Crystal record: CuAg2C3N3SeS2 (Cm)

CuAg2C3N3SeS2 was built from CuCNS (R3m) by replacing 66.7% of the Cu by Ag in an ordered pattern, then replacing 33.3% of the S by Se in an ordered pattern.

The geometry is from r2SCAN (our DFT code, 500 eV cutoff) under symmetry constraints. Single-point runs followed with the hybrid HSE06 (VASP). Values from PBEsol (VASP) follow a separate relaxation.

Computing times, on virtual CPUs of a shared AMD EPYC server
Method | k-points | One run
r2SCAN (our DFT code) | 5×4×4 | 1.7 min on 1 CPU
PBEsol (VASP) | 5×4×4 | not given
r2SCAN+D4 (our DFT code) | 5×4×4 | 73 s on 1 CPU
CAM-B3LYP (our DFT code) | 3×3×3 | 2.9 min on 1 CPU
HSE06 (VASP) | 3×3×3 | not given
One run is the wall time to compute the 12-atom cell from scratch, at fixed geometry with those k-points, plus any analysis of its bands, orbitals and charges, which differs between methods.

The formation energy's elemental references include diamond-cubic C and the S8 molecule.

Band gap (eV): r2SCAN gives 2.25, HSE06 gives 3.18, PBEsol gives 1.92
Formation energy (eV/atom): r2SCAN gives 0.204, PBEsol gives 0.262
Volume per atom (Å³): r2SCAN gives 21.50, PBEsol gives 20.70
Mean static permittivity: r2SCAN gives 6.2, PBEsol gives 5.9
Bulk modulus (GPa): PBEsol gives 38

In r2SCAN the gap is indirect. CAM-B3LYP typically makes a semiconductor's gap 2.5 eV too wide. The hybrid CAM-B3LYP in our DFT code disagrees on the band gap, giving 5.86 eV.

At 0 K, r2SCAN finds no imaginary vibration at the zone centre. In r2SCAN it is unstable against its elements.

The crystal is monoclinic (Cm). Its primitive cell in fractional coordinates:
a, b, c = 6.168, 7.198, 7.198 Å; α, β, γ = 119.43°, 100.9°, 100.9°
C 0.4721 0.1719 0.5053
C 0.4201 0.4723 0.1209
C 0.4201 0.7876 0.8057
N 0.6755 0.2333 0.5667
N 0.6233 0.54 0.1932
N 0.6233 0.8599 0.8733
Se 0.1546 0.0763 0.4096
S 0.1302 0.3774 0.0197
S 0.1302 0.6864 0.7107
Ag 0.0069 0.0047 0.9978
Ag 0.0069 0.6645 0.338
Cu 0.0061 0.3489 0.6822